Relaxed structures: MgSn3O4

Sheets with different numbers of (001) layers were taken from layered MgSn3O4, stacked as in the bulk. Indices refer to the conventional cell of the ordered crystal (I4mm). Each sheet stands free in vacuum, and its atoms and in-plane lattice relaxed.

MgSn3O4 (I4mm), relaxed in vdW-DF-C09 (SIESTA):
{"group": "I4mm", "cell": {"a": 5.484, "c": 9.188}, "sites": [["Mg", "2a", 0, 0, 0.6828], ["O", "8c", 0.2489, 0.2489, 0.242], ["Sn", "2a", 0, 0, 0.1167], ["Sn", "4b", 0, 0.5, 0.3664]]}

A sheet of MgSn3O4 (I4mm), 1 layer, relaxed in r2SCAN+D3(BJ) (VASP):
8
Lattice="5.3871 0 0 0 5.3871 0 0 0 15.2742" pbc="T T F"
Sn 0 0 6.502
Mg 2.694 2.694 7.16
O 1.338 1.338 7.629
O 4.049 1.338 7.629
O 1.338 4.049 7.629
O 4.049 4.049 7.629
Sn 2.694 0 8.788
Sn 0 2.694 8.788

A sheet of MgSn3O4 (I4mm), 1 layer, relaxed in rev-vdW-DF2 (VASP):
8
Lattice="5.4493 0 0 0 5.4493 0 0 0 15.2742" pbc="T T F"
Sn 0 0 6.493
Mg 2.725 2.725 7.163
O 1.357 1.357 7.628
O 4.093 1.357 7.628
O 1.357 4.093 7.628
O 4.093 4.093 7.628
Sn 2.725 0 8.793
Sn 0 2.725 8.793

A sheet of MgSn3O4 (I4mm), 1 layer, relaxed in vdW-DF-C09 (SIESTA):
8
Lattice="5.4779 0 0 0 5.4779 0 0 0 15.2742" pbc="T T F"
Sn 0 0 6.478
Mg 2.739 2.739 7.146
O 1.366 1.366 7.629
O 4.112 1.366 7.629
O 1.366 4.112 7.629
O 4.112 4.112 7.629
Sn 2.739 0 8.807
Sn 0 2.739 8.807

A sheet of MgSn3O4 (I4mm), 2 layers, relaxed in r2SCAN+D3(BJ) (VASP):
16
Lattice="5.3905 0 0 0 5.3905 0 0 0 19.9951" pbc="T T F"
Sn 0 0 6.529
Mg 2.695 2.695 7.248
O 1.334 1.334 7.661
O 4.057 1.334 7.661
O 1.334 4.057 7.661
O 4.057 4.057 7.661
Sn 2.695 0 8.809
Sn 0 2.695 8.809
Sn 2.695 2.695 11.221
Mg 0 0 11.795
O 1.357 1.357 12.32
O 4.034 1.357 12.32
O 1.357 4.034 12.32
O 4.034 4.034 12.32
Sn 2.695 0 13.471
Sn 0 2.695 13.471

A sheet of MgSn3O4 (I4mm), 2 layers, relaxed in rev-vdW-DF2 (VASP):
16
Lattice="5.4547 0 0 0 5.4547 0 0 0 19.9951" pbc="T T F"
Sn 0 0 6.491
Mg 2.727 2.727 7.211
O 1.354 1.354 7.63
O 4.101 1.354 7.63
O 1.354 4.101 7.63
O 4.101 4.101 7.63
Sn 2.727 0 8.786
Sn 0 2.727 8.786
Sn 2.727 2.727 11.238
Mg 0 0 11.833
O 1.369 1.369 12.349
O 4.085 1.369 12.349
O 1.369 4.085 12.349
O 4.085 4.085 12.349
Sn 2.727 0 13.507
Sn 0 2.727 13.507

A sheet of MgSn3O4 (I4mm), 2 layers, relaxed in vdW-DF-C09 (SIESTA):
16
Lattice="5.4878 0 0 0 5.4878 0 0 0 19.9951" pbc="T T F"
Sn 0 0 6.547
Mg 2.744 2.744 7.278
O 1.362 1.362 7.702
O 4.126 1.362 7.702
O 1.362 4.126 7.702
O 4.126 4.126 7.702
Sn 2.744 0 8.871
Sn 0 2.744 8.871
Sn 2.744 2.744 11.162
Mg 0 0 11.728
O 1.375 1.375 12.278
O 4.112 1.375 12.278
O 1.375 4.112 12.278
O 4.112 4.112 12.278
Sn 2.744 0 13.448
Sn 0 2.744 13.448
